Relaxed structures: TiNbGe4

In TiNbGe4, every Nb atom was replaced by V or Ta. Each began in the structure of TiNbGe4, and the atoms and the lattice relaxed within its symmetry.

TiTaGe4 (F222), relaxed in PBE (Quantum ESPRESSO):
{"group": "F222", "cell": {"a": 5.062, "b": 8.699, "c": 8.868}, "sites": [["Ge", "8f", 0, 0.166, 0], ["Ge", "8i", 0.25, 0.0885, 0.25], ["Ta", "4b", 0, 0, 0.5], ["Ti", "4d", 0.25, 0.25, 0.75]]}
